Relaxed structures from a DFT study of interstitial Co in ZrO2 (P21/c)

They can include metastable forms and reference structures, such as a clean host or a free molecule. Learned potentials proposed many of the starting structures, and made any amorphous part.

A periodic cell (CoO48Zr24, charge +1, atomic moments summing to 2 μB), relaxed in r2SCAN:
73
Lattice="6.0144 -5.2253 -5.2696 6.0144 5.2253 -5.2696 3.4302 0 10.5104" pbc="T T T"
O 8.491 0.864 -7.075
Zr 10.254 -0.202 -6.799
Zr 7.349 -2.817 -6.358
Zr 7.339 2.418 -6.372
O 9.09 -1.738 -6.092
O 10.909 1.272 -5.393
O 11.417 -1.263 -5.155
O 6.237 3.963 -5.173
O 6.257 -1.254 -5.144
O 8.075 1.763 -4.454
O 8.085 -3.456 -4.436
Zr 9.82 -2.384 -4.166
Zr 9.819 2.833 -4.185
Zr 12.051 0.228 -3.757
Zr 6.904 0.234 -3.737
O 8.646 -0.847 -3.462
O 10.498 1.345 -2.773
O 5.323 -3.869 -2.745
O 5.33 1.364 -2.735
O 5.825 -1.334 -2.518
O 10.965 -1.342 -2.512
O 5.815 3.891 -2.523
O 7.652 -4.352 -1.823
O 2.507 0.872 -1.784
O 7.659 0.888 -1.819
O 12.837 0.855 -1.84
Zr 14.588 -0.188 -1.551
Zr 4.246 -0.206 -1.527
Zr 9.37 -0.205 -1.55
Zr 6.477 -2.823 -1.117
Zr 6.473 2.413 -1.111
O 8.244 3.488 -0.876
O 3.072 -1.753 -0.845
O 8.215 -1.744 -0.822
O 10.098 1.278 -0.16
O 4.919 1.284 -0.097
O 5.387 -1.256 0.1
O 10.501 -1.251 0.129
O 7.206 -3.472 0.826
O 7.294 1.73 0.796
O 12.36 1.785 0.811
Zr 9.134 2.85 0.923
Zr 8.92 -2.38 1.129
Zr 0.891 0.232 1.528
Zr 6.026 0.203 1.523
Zr 11.216 0.228 1.528
O 2.635 -0.845 1.778
O 7.766 -0.846 1.823
O 12.941 -0.833 1.775
O 7.788 4.306 1.795
O 9.615 -3.866 2.531
O 4.454 1.355 2.538
O 9.566 1.389 2.508
O 4.966 -1.347 2.701
O 10.108 -1.327 2.74
Co 7.413 2.526 2.66
O 10.156 3.91 2.685
O 6.756 0.849 3.513
Zr 3.388 -0.192 3.689
Zr 8.553 -0.231 3.75
Zr 5.673 -2.828 4.105
Zr 5.465 2.419 4.275
O 7.394 -1.77 4.413
O 7.311 3.497 4.443
O 9.198 -3.951 5.145
O 9.17 1.284 5.14
O 3.966 1.258 5.194
O 4.613 -1.213 5.295
O 6.327 1.801 6.124
Zr 8.103 -2.385 6.364
Zr 8.1 2.838 6.364
Zr 5.199 0.234 6.805
O 6.949 -0.828 7.044

A periodic cell (CoO48Zr24, charge +1, atomic moments summing to 2 μB), relaxed in r2SCAN:
73
Lattice="6.0144 -5.2253 -5.2696 6.0144 5.2253 -5.2696 3.4302 0 10.5104" pbc="T T T"
O 8.577 0.936 -7.108
Zr 10.287 -0.215 -6.823
Zr 7.381 -2.821 -6.401
Zr 7.35 2.415 -6.378
O 9.081 -1.703 -6.082
O 10.946 1.285 -5.435
O 6.246 -1.272 -5.172
O 11.418 -1.259 -5.178
O 6.246 3.96 -5.186
O 8.13 -3.487 -4.494
O 8.108 1.737 -4.488
Zr 9.835 -2.381 -4.196
Zr 9.831 2.85 -4.208
Zr 6.902 0.226 -3.786
Zr 12.087 0.26 -3.828
O 8.657 -0.866 -3.481
O 5.348 -3.884 -2.798
O 5.336 1.352 -2.786
O 10.521 1.374 -2.812
O 5.833 -1.333 -2.559
O 5.834 3.893 -2.55
O 11.031 -1.287 -2.485
O 12.951 1.033 -1.977
O 7.678 -4.328 -1.878
O 2.551 0.902 -1.873
O 7.658 0.904 -1.879
Zr 4.26 -0.219 -1.563
Zr 9.337 -0.196 -1.587
Zr 14.645 -0.188 -1.625
Zr 6.49 -2.816 -1.165
Zr 6.48 2.406 -1.142
O 8.219 3.496 -0.852
O 3.053 -1.699 -0.822
O 8.229 -1.728 -0.849
Co 11.964 -0.171 -0.788
O 4.916 1.28 -0.153
O 10.101 1.251 -0.167
O 5.406 -1.264 0.068
O 10.578 -1.288 0.115
O 7.274 -3.496 0.725
O 12.474 1.574 0.653
O 7.261 1.725 0.752
Zr 8.967 -2.39 1.064
Zr 8.964 2.84 1.059
Zr 0.912 0.23 1.485
Zr 6.063 0.224 1.467
Zr 11.178 0.217 1.611
O 2.619 -0.878 1.79
O 7.782 -0.89 1.786
O 12.9 -0.945 1.843
O 7.792 4.35 1.778
O 9.677 -3.875 2.447
O 4.488 1.366 2.474
O 9.621 1.375 2.501
O 4.951 -1.3 2.69
O 10.098 -1.333 2.738
O 10.144 3.894 2.691
O 6.832 0.895 3.369
Zr 3.362 -0.212 3.691
Zr 8.532 -0.215 3.711
Zr 5.605 -2.746 4.097
Zr 5.616 2.313 4.111
O 7.322 -1.681 4.444
O 7.329 3.564 4.41
O 9.244 -3.947 5.076
O 4.057 1.252 5.103
O 9.201 1.279 5.106
O 4.539 -1.282 5.334
O 6.425 1.692 5.986
Zr 8.11 -2.412 6.306
Zr 8.116 2.842 6.338
Zr 5.226 0.214 6.739
O 6.904 -0.944 7.061

A periodic cell (CoO48Zr24, atomic moments summing to 1.1 μB), relaxed in r2SCAN:
73
Lattice="6.0144 -5.2253 -5.2696 6.0144 5.2253 -5.2696 3.4302 0 10.5104" pbc="T T T"
O 8.467 0.782 -7.063
Zr 10.216 -0.227 -6.763
Zr 7.303 -2.846 -6.355
Zr 7.334 2.36 -6.405
O 9.068 -1.788 -6.101
O 10.927 1.249 -5.357
O 6.263 -1.274 -5.17
O 11.399 -1.267 -5.152
O 6.302 3.975 -5.168
O 8.135 -3.578 -4.49
O 8.107 1.746 -4.481
Zr 9.838 -2.413 -4.187
Zr 9.841 2.83 -4.205
Zr 6.933 0.217 -3.764
Zr 12.07 0.217 -3.741
Zr 6.781 -4.976 -3.605
O 8.662 -0.883 -3.482
O 5.374 1.374 -2.771
O 10.496 1.356 -2.761
O 5.247 -3.829 -2.68
O 5.889 -1.349 -2.556
O 10.983 -1.348 -2.529
O 5.788 3.897 -2.496
O 7.661 -4.315 -1.806
O 2.511 0.852 -1.827
O 7.684 0.88 -1.843
O 12.813 0.862 -1.81
Zr 4.348 -0.169 -1.566
Zr 14.563 -0.206 -1.552
Zr 9.405 -0.22 -1.548
Zr 6.461 -2.802 -1.081
Zr 6.52 2.411 -1.114
O 3.172 -1.906 -0.969
O 8.225 -1.732 -0.824
O 8.224 3.52 -0.823
Co 2.299 -0.336 -0.163
O 4.993 1.309 -0.133
O 10.056 1.27 -0.142
O 5.447 -1.27 0.102
O 10.556 -1.266 0.09
O 7.241 -3.48 0.826
O 7.27 1.749 0.806
O 12.346 1.785 0.826
Zr 8.971 -2.39 1.084
Zr 8.984 2.841 1.085
Zr 6.067 0.228 1.507
Zr 11.207 0.212 1.497
O 2.54 -0.913 1.812
O 7.789 -0.867 1.794
O 12.961 -0.843 1.77
O 7.792 4.356 1.809
O 9.63 -3.894 2.514
O 4.473 1.34 2.496
O 9.621 1.341 2.488
O 10.106 -1.363 2.714
O 4.941 -1.327 2.714
O 10.129 3.875 2.701
O 6.8 0.872 3.439
Zr 3.391 -0.2 3.713
Zr 8.539 -0.226 3.711
Zr 5.615 -2.825 4.14
Zr 5.633 2.403 4.141
O 7.35 -1.741 4.416
O 7.385 3.472 4.423
O 4.052 1.272 5.131
O 9.189 1.256 5.125
O 9.124 -3.925 5.178
O 4.541 -1.255 5.344
O 6.364 1.78 6.083
Zr 8.106 2.836 6.337
Zr 8.084 -2.369 6.357
Zr 5.201 0.217 6.753
O 6.963 -0.8 7.015

A periodic cell (CoO96Zr48, charge +3, atomic moments summing to 2 μB), relaxed in r2SCAN:
145
Lattice="-4.2916 10.4506 -5.2504 -4.2916 -10.4506 -5.2504 -6.8758 0 10.5295" pbc="T T T"
Zr -7.962 0.225 -8.818
O -8.816 -1.327 -7.731
O -6.925 -4.345 -7.067
O -6.97 0.877 -7.076
Zr -10.427 -0.215 -6.704
Zr -8.103 -2.828 -6.339
Zr -8.125 2.439 -6.316
O -6.363 -1.729 -6.14
O -6.375 3.486 -6.06
O -4.529 -3.961 -5.366
O -4.534 1.27 -5.373
O -4.528 6.502 -5.362
O -4.555 -9.156 -5.311
O -9.679 1.268 -5.337
O -9.207 -1.269 -5.146
O -7.356 -3.464 -4.434
O -7.336 1.766 -4.43
O -7.369 6.974 -4.418
Zr -10.76 -2.441 -4.166
Zr -5.603 -2.402 -4.162
Zr -5.68 -7.586 -4.148
Zr -5.602 2.851 -4.138
Zr -5.669 8.044 -4.137
Zr -8.459 0.214 -3.779
Zr -8.546 -5.008 -3.72
Zr -3.391 -5.006 -3.719
Zr -3.386 0.218 -3.722
Zr -8.544 5.435 -3.708
Zr -3.382 5.45 -3.726
O -6.748 -0.847 -3.48
O -6.81 -6.067 -3.439
O -11.918 -0.88 -3.404
O -6.802 4.362 -3.437
O -10.07 1.327 -2.751
O -5.077 -9.05 -2.667
O -10.116 -3.893 -2.715
O -4.961 -3.878 -2.737
O -4.955 1.353 -2.732
O -4.957 6.586 -2.732
O -9.516 -1.404 -2.566
O -4.479 -6.559 -2.515
O -4.458 -1.347 -2.511
O -9.639 3.863 -2.498
O -4.469 3.898 -2.51
O -7.786 -4.387 -1.792
O -2.63 -4.358 -1.812
O -7.804 0.83 -1.795
O -2.629 0.882 -1.798
O -7.794 6.088 -1.793
Zr -10.924 -0.228 -1.668
O -12.904 0.801 -1.635
Zr -6.05 -5.445 -1.51
Zr -6.037 -0.221 -1.517
Zr -6.052 5.015 -1.523
Zr -8.914 -2.866 -1.083
Zr -3.822 -2.832 -1.104
Zr -8.928 2.406 -1.093
Zr -3.836 2.4 -1.095
Zr -8.993 7.599 -1.092
O -7.241 -6.987 -0.796
O -7.206 -1.764 -0.821
O -2.062 -1.756 -0.815
O -12.427 -1.578 -0.759
O -7.228 3.474 -0.814
O -2.095 3.496 -0.816
O -7.26 8.686 -0.8
O -5.387 -3.961 -0.103
O -10.554 -3.945 -0.086
O -10.581 1.226 -0.11
O -5.408 1.266 -0.103
O -10.553 6.482 -0.085
O -5.392 6.493 -0.104
Co -12.87 0.006 0.027
O -10.066 -6.49 0.136
O -4.912 -6.495 0.123
O -10.037 -1.297 0.079
O -4.897 -1.267 0.124
O -10.066 3.948 0.132
O -4.919 3.959 0.123
O -13.347 -3.451 0.829
O -8.208 -3.497 0.835
O -13.335 1.585 0.811
O -8.247 1.755 0.834
O -3.097 1.761 0.839
O -8.219 6.963 0.829
O -8.232 -8.724 0.908
Zr -6.492 -7.624 1.108
Zr -11.566 -2.488 1.135
Zr -6.468 -2.401 1.116
Zr -6.484 2.83 1.124
Zr -11.578 2.866 1.134
Zr -9.377 -5.022 1.548
Zr -9.384 0.206 1.538
Zr -4.267 0.22 1.537
Zr -9.391 5.458 1.547
O -12.855 -0.796 1.683
O -7.67 -6.108 1.837
O -7.675 -0.882 1.817
O -2.503 -0.833 1.817
O -12.848 4.289 1.838
O -7.675 4.357 1.832
O -10.962 -3.893 2.541
O -5.834 -3.898 2.531
O -10.991 1.347 2.521
O -5.847 1.346 2.531
O -10.987 6.563 2.544
O -10.557 -1.351 2.731
O -10.509 -6.559 2.758
O -5.351 -1.354 2.753
O -10.484 3.889 2.756
O -5.344 3.876 2.756
O -10.48 9.104 2.781
O -8.654 -4.369 3.475
O -3.556 0.848 3.498
O -8.669 0.852 3.458
O -8.623 6.165 3.462
Zr -6.922 -5.45 3.746
Zr -6.919 -0.219 3.743
Zr -6.913 5.005 3.739
Zr -12.094 -5.429 3.751
Zr -12.06 -0.172 3.763
Zr -12.08 4.994 3.754
Zr -9.902 -7.964 4.164
Zr -9.826 -2.831 4.182
Zr -9.821 2.398 4.173
Zr -4.702 2.401 4.182
Zr -9.893 7.588 4.168
O -8.124 -6.996 4.472
O -8.1 -1.746 4.456
O -8.096 3.483 4.451
O -6.261 1.257 5.175
O -10.918 -6.506 5.385
O -10.92 -1.257 5.375
O -5.77 -1.271 5.395
O -10.918 3.968 5.386
O -10.903 9.22 5.412
O -9.084 -3.484 6.099
O -9.08 1.746 6.094
Zr -7.36 -2.398 6.377
Zr -7.355 2.83 6.368
Zr -5.121 0.172 6.787
O -8.511 -0.853 7.092
O -8.525 4.37 7.074
O -6.622 1.351 7.818
Zr -7.797 -0.207 9.013

A periodic cell (CoO96Zr48, charge +1, atomic moments summing to 2 μB), relaxed in r2SCAN:
145
Lattice="-4.2916 10.4506 -5.2504 -4.2916 -10.4506 -5.2504 -6.8758 0 10.5295" pbc="T T T"
Zr -7.851 0.225 -8.835
O -8.813 -1.335 -7.734
O -6.923 -4.345 -7.063
O -6.967 0.872 -7.018
Zr -10.399 -0.214 -6.724
Zr -8.104 -2.831 -6.341
Zr -8.126 2.428 -6.321
O -6.377 -1.735 -6.071
O -6.376 3.489 -6.063
O -4.53 -3.952 -5.369
O -4.534 1.27 -5.369
O -4.533 6.496 -5.364
O -4.563 -9.166 -5.325
O -9.684 1.271 -5.338
O -9.207 -1.269 -5.139
O -7.36 -3.48 -4.426
O -7.351 1.767 -4.417
O -7.362 6.971 -4.421
Zr -10.766 -2.424 -4.155
Zr -5.616 -2.396 -4.151
Zr -5.648 -7.596 -4.146
Zr -5.611 2.84 -4.142
Zr -5.641 8.053 -4.143
Zr -8.493 0.216 -3.753
Zr -8.546 -5.009 -3.716
Zr -3.388 -4.999 -3.725
Zr -3.385 0.22 -3.723
Zr -8.544 5.445 -3.708
Zr -3.383 5.45 -3.727
O -11.921 -0.864 -3.463
O -6.776 -0.858 -3.451
O -6.81 -6.079 -3.436
O -6.805 4.359 -3.437
O -5.043 -9.06 -2.678
O -10.12 -3.892 -2.721
O -4.962 -3.878 -2.735
O -10.079 1.338 -2.744
O -4.959 1.348 -2.734
O -4.958 6.576 -2.736
O -4.48 -6.556 -2.507
O -9.558 -1.386 -2.547
O -4.469 -1.343 -2.508
O -9.64 3.877 -2.493
O -4.476 3.888 -2.508
O -7.789 -4.367 -1.793
O -2.633 -4.35 -1.805
O -12.885 0.887 -1.8
O -7.796 0.852 -1.793
O -2.632 0.875 -1.799
O -7.793 6.093 -1.791
Zr -11.042 -0.219 -1.637
Zr -6.053 -5.439 -1.513
Zr -6.05 -0.221 -1.512
Zr -6.054 5.008 -1.52
Zr -8.952 -2.852 -1.082
Zr -3.818 -2.828 -1.097
Zr -8.956 2.401 -1.087
Zr -3.824 2.397 -1.094
Zr -8.988 7.612 -1.086
O -7.239 -6.969 -0.803
O -7.225 -1.754 -0.812
O -12.37 -1.739 -0.838
O -2.074 -1.743 -0.811
O -7.235 3.482 -0.808
O -2.093 3.496 -0.817
O -7.248 8.686 -0.81
O -10.548 -3.96 -0.088
O -5.39 -3.956 -0.103
O -10.562 1.259 -0.112
O -5.4 1.269 -0.104
O -10.555 6.489 -0.091
O -5.388 6.493 -0.11
Co -12.903 -0.015 0.018
O -10.069 -6.496 0.14
O -4.919 -6.49 0.132
O -10.038 -1.28 0.099
O -4.906 -1.267 0.125
O -10.067 3.956 0.135
O -4.916 3.958 0.124
O -8.223 -8.711 0.843
O -13.362 -3.474 0.83
O -8.214 -3.493 0.839
O -8.229 1.746 0.833
O -3.083 1.757 0.834
O -8.224 6.965 0.836
O -13.39 1.725 0.876
Zr -6.495 -7.617 1.114
Zr -11.615 -2.42 1.118
Zr -6.482 -2.395 1.115
Zr -6.487 2.83 1.119
Zr -11.626 2.854 1.134
Zr -9.399 -5.012 1.548
Zr -9.4 0.214 1.532
Zr -4.257 0.222 1.534
Zr -9.4 5.444 1.543
O -7.675 -6.102 1.833
O -7.674 -0.872 1.821
O -2.51 -0.849 1.815
O -12.826 4.35 1.834
O -7.672 4.352 1.826
O -12.884 -0.888 1.85
O -10.975 -3.877 2.529
O -5.83 -3.886 2.529
O -10.998 1.34 2.521
O -5.836 1.345 2.529
O -10.98 6.571 2.539
O -10.517 -1.343 2.742
O -10.5 -6.57 2.77
O -5.348 -1.346 2.755
O -10.495 3.88 2.76
O -5.345 3.88 2.757
O -10.476 9.111 2.778
O -8.655 -4.359 3.471
O -8.663 0.864 3.457
O -3.533 0.86 3.474
O -8.652 6.096 3.466
Zr -6.924 -5.448 3.748
Zr -6.921 -0.217 3.744
Zr -6.919 5.001 3.747
Zr -12.075 -5.435 3.752
Zr -12.072 -0.209 3.76
Zr -12.075 5.006 3.756
Zr -9.861 -8.029 4.182
Zr -9.832 -2.827 4.171
Zr -9.832 2.392 4.172
Zr -4.691 2.399 4.172
Zr -9.85 7.594 4.163
O -8.113 -6.975 4.468
O -8.102 -1.741 4.456
O -8.1 3.477 4.456
O -6.261 1.263 5.169
O -10.926 -6.489 5.39
O -10.922 -1.261 5.382
O -5.773 -1.268 5.39
O -10.92 3.963 5.391
O -10.903 9.198 5.41
O -9.083 -3.476 6.095
O -9.081 1.743 6.095
Zr -7.351 -2.39 6.379
Zr -7.351 2.83 6.379
Zr -5.11 0.211 6.79
O -8.519 -0.862 7.095
O -8.528 4.362 7.08
O -6.666 1.346 7.81
Zr -7.78 -0.21 9.018

A periodic cell (CoO96Zr48, charge -1), relaxed in r2SCAN:
145
Lattice="-4.2916 10.4506 -5.2504 -4.2916 -10.4506 -5.2504 -6.8758 0 10.5295" pbc="T T T"
Zr -7.66 0.237 -8.988
O -8.77 -1.348 -7.758
O -6.931 -4.364 -7.052
O -6.923 0.875 -7.062
Zr -10.347 -0.228 -6.771
Zr -8.113 2.392 -6.351
Zr -8.108 -2.832 -6.348
O -6.373 -1.739 -6.079
O -6.386 3.487 -6.051
O -4.544 -9.189 -5.363
O -4.54 -3.957 -5.384
O -9.683 1.261 -5.367
O -4.541 1.273 -5.37
O -4.54 6.485 -5.335
O -9.215 -1.281 -5.134
O -7.358 -3.482 -4.429
O -7.365 1.737 -4.428
O -7.361 6.966 -4.422
Zr -5.629 -7.625 -4.15
Zr -5.617 -2.395 -4.155
Zr -10.799 -2.418 -4.146
Zr -5.634 2.832 -4.142
Zr -5.623 8.05 -4.144
Zr -8.544 -5.01 -3.721
Zr -3.435 -5.019 -3.721
Zr -8.539 0.201 -3.727
Zr -3.402 0.229 -3.724
Zr -8.553 5.434 -3.708
Zr -3.391 5.442 -3.721
O -6.799 -0.882 -3.452
O -6.805 -6.091 -3.446
O -11.955 -0.88 -3.446
O -6.804 4.362 -3.443
O -4.96 -9.11 -2.74
O -10.123 -3.892 -2.733
O -4.994 -3.872 -2.722
O -10.116 1.321 -2.746
O -4.971 1.345 -2.736
O -4.964 6.569 -2.726
O -4.502 -6.576 -2.507
O -9.634 -1.361 -2.507
O -4.472 -1.347 -2.51
O -9.618 3.856 -2.54
O -4.481 3.879 -2.507
O -7.799 -4.369 -1.796
O -2.64 -4.37 -1.803
O -12.963 0.806 -1.787
O -7.776 0.828 -1.818
O -2.649 0.873 -1.792
O -7.792 6.081 -1.79
Zr -6.063 -5.448 -1.512
Zr -11.202 -0.229 -1.513
Zr -6.052 -0.235 -1.518
Zr -6.057 5 -1.514
Zr -8.974 -2.839 -1.092
Zr -3.814 -2.843 -1.097
Zr -8.955 2.376 -1.123
Zr -3.829 2.393 -1.093
Zr -8.981 7.597 -1.067
O -12.309 3.298 -0.941
O -7.236 -6.982 -0.819
O -12.373 -1.76 -0.805
O -7.231 -1.76 -0.812
O -2.079 -1.751 -0.821
O -7.185 3.432 -0.844
O -2.094 3.479 -0.821
O -7.243 8.684 -0.829
O -10.547 -3.966 -0.103
O -5.395 -3.967 -0.094
O -10.517 1.234 -0.114
O -5.381 1.246 -0.106
O -5.393 6.485 -0.106
O -10.068 -6.502 0.121
O -4.91 -6.497 0.109
O -10.053 -1.285 0.13
O -4.908 -1.286 0.126
O -9.868 3.869 0.063
O -4.902 3.954 0.125
O -8.219 -8.708 0.835
O -8.217 -3.488 0.821
O -13.364 1.741 0.82
O -8.181 1.696 0.809
O -3.071 1.742 0.833
O -8.244 6.953 0.825
O -13.374 -3.483 0.854
Zr -11.578 2.89 1.037
Zr -6.484 -7.617 1.115
Zr -11.633 -2.398 1.119
Zr -6.485 -2.408 1.122
Zr -6.489 2.825 1.108
Zr -9.405 -5.009 1.529
Zr -9.398 0.223 1.531
Zr -4.251 0.207 1.533
Zr -9.463 5.399 1.555
O -7.679 -6.097 1.793
O -12.812 -0.87 1.825
O -7.665 -0.887 1.827
O -2.51 -0.868 1.806
O -7.676 4.315 1.827
O -12.927 4.239 1.884
O -10.991 -3.881 2.524
O -5.825 -3.887 2.548
O -5.819 1.337 2.522
O -10.956 1.356 2.519
O -10.967 6.645 2.618
O -5.331 3.872 2.749
O -10.49 -6.568 2.756
O -5.334 -1.356 2.756
O -10.489 -1.347 2.759
O -10.485 3.879 2.803
O -10.491 9.142 2.774
O -8.661 -4.324 3.419
O -8.638 0.866 3.459
O -3.499 0.858 3.458
O -8.65 6.088 3.473
Zr -12.065 -5.452 3.749
Zr -12.063 -0.207 3.738
Zr -6.909 -0.221 3.736
Zr -6.929 4.995 3.728
Zr -6.954 -5.48 3.759
Zr -12.063 4.999 3.777
Zr -9.825 -8.078 4.162
Zr -9.836 -2.821 4.158
Zr -9.834 2.382 4.166
Zr -4.684 2.39 4.161
Zr -9.826 7.624 4.191
O -8.093 -1.734 4.461
O -8.102 3.472 4.455
O -6.334 -3.965 5.203
O -6.26 1.267 5.155
O -10.938 -6.508 5.375
O -10.928 -1.254 5.383
O -5.752 -1.258 5.378
O -10.931 3.952 5.403
O -10.924 9.182 5.399
Co -7.781 -4.861 6.143
O -9.141 -3.382 6.149
O -9.091 1.749 6.1
Zr -7.335 -2.309 6.408
Zr -7.347 2.832 6.37
Zr -5.101 0.223 6.794
O -8.534 -0.815 7.095
O -8.531 4.354 7.08
O -6.688 1.354 7.786
Zr -7.785 -0.209 9.018

A periodic cell (CoO96Zr48, atomic moments summing to 1.1 μB), relaxed in r2SCAN:
145
Lattice="-4.2916 10.4506 -5.2504 -4.2916 -10.4506 -5.2504 -6.8758 0 10.5295" pbc="T T T"
Zr -7.664 0.229 -8.986
O -8.769 -1.349 -7.762
O -6.928 -4.36 -7.059
O -6.925 0.87 -7.061
Zr -10.347 -0.229 -6.777
Zr -8.111 -2.835 -6.35
Zr -8.119 2.384 -6.351
O -6.378 -1.74 -6.075
O -6.391 3.476 -6.05
O -4.538 -9.183 -5.362
O -4.549 -3.958 -5.373
O -9.684 1.255 -5.369
O -4.543 1.271 -5.367
O -4.535 6.484 -5.373
O -9.213 -1.282 -5.134
O -7.362 -3.485 -4.429
O -7.37 1.733 -4.426
O -7.352 6.97 -4.429
Zr -5.627 -2.39 -4.158
Zr -5.616 8.056 -4.151
Zr -5.638 -7.625 -4.145
Zr -10.794 -2.412 -4.143
Zr -5.636 2.822 -4.136
Zr -8.547 -5.009 -3.718
Zr -3.493 -5.008 -3.686
Zr -8.543 0.196 -3.725
Zr -3.407 0.232 -3.726
Zr -8.533 5.437 -3.731
Zr -3.391 5.438 -3.725
O -6.812 -6.091 -3.439
O -11.963 -0.881 -3.437
O -6.803 -0.883 -3.446
O -6.798 4.361 -3.449
O -4.962 -9.111 -2.741
O -10.131 -3.893 -2.728
O -5.01 -3.869 -2.713
O -10.115 1.319 -2.741
O -4.974 1.338 -2.733
O -4.962 6.568 -2.739
O -9.6 3.847 -2.553
O -4.513 -6.573 -2.501
O -9.637 -1.365 -2.503
O -4.475 -1.348 -2.511
O -4.479 3.875 -2.506
O -7.812 -4.369 -1.787
O -2.663 -4.378 -1.79
O -12.945 0.845 -1.791
O -7.777 0.825 -1.81
O -2.648 0.873 -1.793
O -7.791 6.08 -1.799
Zr -6.08 -5.448 -1.502
Zr -11.205 -0.232 -1.511
Zr -6.052 -0.241 -1.515
Zr -6.052 4.998 -1.518
Zr -8.983 -2.841 -1.081
Zr -3.821 -2.831 -1.091
Zr -8.947 2.365 -1.115
Zr -3.829 2.392 -1.092
Zr -8.97 7.607 -1.085
O -12.348 3.405 -0.865
O -7.242 -6.983 -0.813
O -12.393 -1.759 -0.801
O -7.239 -1.764 -0.804
O -2.079 -1.749 -0.83
O -7.189 3.438 -0.839
O -2.093 3.477 -0.816
O -7.242 8.691 -0.824
O -10.554 -3.97 -0.093
O -5.396 -3.965 -0.098
O -10.527 1.24 -0.109
O -5.385 1.245 -0.106
O -5.398 6.485 -0.108
O -10.067 -6.498 0.137
O -4.912 -6.499 0.106
O -10.069 -1.286 0.133
O -4.912 -1.285 0.125
O -9.896 3.875 0.052
O -4.905 3.953 0.129
O -8.217 -8.71 0.83
O -13.379 -3.487 0.837
O -13.358 1.73 0.821
O -8.19 1.697 0.814
O -3.072 1.739 0.831
O -8.241 6.955 0.818
O -8.228 -3.494 0.851
Zr -6.472 -7.636 1.099
Zr -11.64 -2.405 1.124
Zr -6.489 -2.41 1.12
Zr -6.483 2.815 1.105
Zr -11.589 2.864 1.066
Zr -9.401 0.212 1.535
Zr -4.249 0.207 1.531
Zr -9.421 5.392 1.529
Zr -9.401 -5.022 1.555
O -7.66 -6.106 1.806
O -12.817 -0.878 1.829
O -7.668 -0.886 1.825
O -2.512 -0.874 1.803
O -7.67 4.315 1.828
O -12.948 4.25 1.875
O -10.971 -3.887 2.539
O -5.816 -3.898 2.528
O -10.959 1.347 2.524
O -5.82 1.333 2.523
O -11.039 6.576 2.503
O -5.34 -1.358 2.749
O -10.494 -6.575 2.766
O -10.491 -1.354 2.763
O -10.507 3.878 2.788
O -5.343 3.873 2.755
O -10.495 9.115 2.762
O -8.654 -4.385 3.518
O -8.645 0.868 3.46
O -3.501 0.859 3.454
O -8.675 6.083 3.454
Zr -6.869 -5.495 3.711
Zr -12.065 -0.214 3.743
Zr -6.911 -0.213 3.728
Zr -6.927 4.997 3.74
Zr -12.073 -5.455 3.755
Zr -12.087 4.982 3.79
Zr -9.826 -8.069 4.175
Zr -9.845 -2.828 4.163
Zr -9.837 2.385 4.171
Zr -4.686 2.39 4.159
Zr -9.831 7.613 4.168
O -8.103 -1.735 4.456
O -8.106 3.48 4.456
O -6.308 -3.959 5.152
O -6.261 1.273 5.152
O -10.938 -6.493 5.395
O -10.925 -1.26 5.383
O -5.757 -1.246 5.37
O -10.941 3.952 5.401
O -10.922 9.183 5.388
Co -7.77 -4.817 6.15
O -9.095 1.751 6.099
O -9.172 -3.38 6.174
Zr -7.345 -2.273 6.379
Zr -7.352 2.828 6.375
Zr -5.099 0.232 6.792
O -8.529 -0.804 7.088
O -8.53 4.355 7.083
O -6.683 1.346 7.788
Zr -7.784 -0.203 9.016
